Relaxed structures: Hf2Pt2Se3Te5

The amount of Sb in Hf2Pt2Se3Te5 was varied, by putting it in place of one Te atom (site 4 of 5) in cells of 24 and 12 atoms. In each cell the atoms and the lattice relaxed.

Hf2Pt2Se3Te5 (Cm), relaxed in rVV10:
{"group": "Cm", "cell": {"a": 25.13, "b": 3.954, "c": 6.844, "beta": 105.73}, "sites": [["Hf", "2a", 0.2495, 0, 0.2573], ["Hf", "2a", 0.25, 0.5, 0.7435], ["Pt", "2a", 0.4953, 0.5, 0.9952], ["Pt", "2a", 0.4972, 0, 0.4963], ["Se", "2a", 0.1872, 0.5, 0.3539], ["Se", "2a", 0.4421, 0, 0.1108], ["Se", "2a", 0.4427, 0.5, 0.6068], ["Te", "2a", 0.0546, 0.5, 0.8906], ["Te", "2a", 0.0556, 0, 0.3849], ["Te", "2a", 0.176, 0, 0.8443], ["Te", "2a", 0.3237, 0.5, 0.1554], ["Te", "2a", 0.326, 0, 0.661]]}

Sb substituting for Te (site 4 of 5) in Hf2Pt2Se3Te5 (Cm), 10% Sb, relaxed in r2SCAN+rVV10:
24
Lattice="2.0626 3.8854 -6.4001 0.0046 7.7673 -0.0006 10.3414 -1.9366 6.817" pbc="T T T"
Te 2.928 5.829 -4.964
Te 2.927 9.71 -4.967
Te 5.396 3.888 -3
Te 5.397 7.77 -3
Te 1.904 3.885 -1.715
Te 1.912 7.769 -1.715
Hf 6.745 1.945 -1.363
Hf 6.722 5.828 -1.349
Te 8.125 3.895 0.22
Te 8.127 7.761 0.219
Se 4.649 1.944 0.297
Se 4.624 5.829 0.281
Pt 12.273 1.95 0.375
Pt 12.269 5.833 0.374
Hf 5.716 3.905 1.777
Hf 5.719 7.751 1.777
Se 10.405 1.95 2.149
Se 10.392 5.833 2.155
Te 7.033 1.944 3.432
Sb 7.096 5.826 3.45
Pt 11.281 0.005 3.594
Pt 11.283 3.892 3.594
Se 9.36 -0.006 5.305
Se 9.361 3.904 5.303

Sb substituting for Te (site 4 of 5) in Hf2Pt2Se3Te5 (Cm), 10% Sb, relaxed in rVV10:
24
Lattice="2.0967 3.9534 -6.5124 0.0046 7.9033 -0.0007 10.3665 -1.9704 6.8895" pbc="T T T"
Te 2.992 9.879 -5.05
Te 2.993 5.931 -5.047
Te 5.42 3.956 -3.074
Te 5.421 7.906 -3.074
Te 1.955 3.953 -1.738
Te 1.965 7.905 -1.738
Hf 6.775 1.98 -1.411
Hf 6.753 5.93 -1.393
Te 8.174 3.962 0.196
Te 8.176 7.897 0.195
Se 4.648 1.978 0.278
Pt 12.337 1.984 0.337
Se 4.623 5.931 0.261
Pt 12.33 5.935 0.335
Hf 5.73 3.972 1.777
Hf 5.733 7.888 1.778
Se 10.427 1.984 2.14
Se 10.412 5.935 2.148
Te 7.06 1.978 3.46
Sb 7.126 5.927 3.483
Pt 11.329 0.006 3.613
Pt 11.332 3.961 3.613
Se 9.364 -0.008 5.349
Se 9.365 3.975 5.346

Sb substituting for Te (site 4 of 5) in Hf2Pt2Se3Te5 (Cm), 20% Sb, relaxed in r2SCAN+rVV10:
12
Lattice="0.001 -3.8527 0.0002 2.0435 -0.0002 -6.4227 10.2423 1.9233 6.8352" pbc="T T T"
Te 2.885 -1.926 -4.989
Te 5.352 -0.002 -3.006
Te 1.881 0 -1.727
Hf 6.691 -1.928 -1.363
Te 8.082 -0.001 0.225
Se 4.595 -1.928 0.306
Pt 12.123 -1.93 0.358
Hf 5.678 -0.001 1.776
Se 10.252 -1.93 2.152
Sb 7.079 -1.927 3.485
Pt 11.146 -0.004 3.591
Se 9.221 -0.004 5.293

Sb substituting for Te (site 4 of 5) in Hf2Pt2Se3Te5 (Cm), 20% Sb, relaxed in rVV10:
12
Lattice="0.0007 -3.9226 0.0002 2.0772 -0.0001 -6.5373 10.3094 1.9592 6.9248" pbc="T T T"
Te 2.96 -1.961 -5.071
Te 5.385 -0.002 -3.076
Te 1.942 0 -1.749
Hf 6.735 -1.962 -1.407
Te 8.14 -0.001 0.205
Se 4.603 -1.963 0.288
Pt 12.24 -1.963 0.339
Hf 5.699 -0.001 1.781
Se 10.324 -1.964 2.164
Sb 7.116 -1.962 3.518
Pt 11.247 -0.002 3.63
Se 9.28 -0.002 5.36
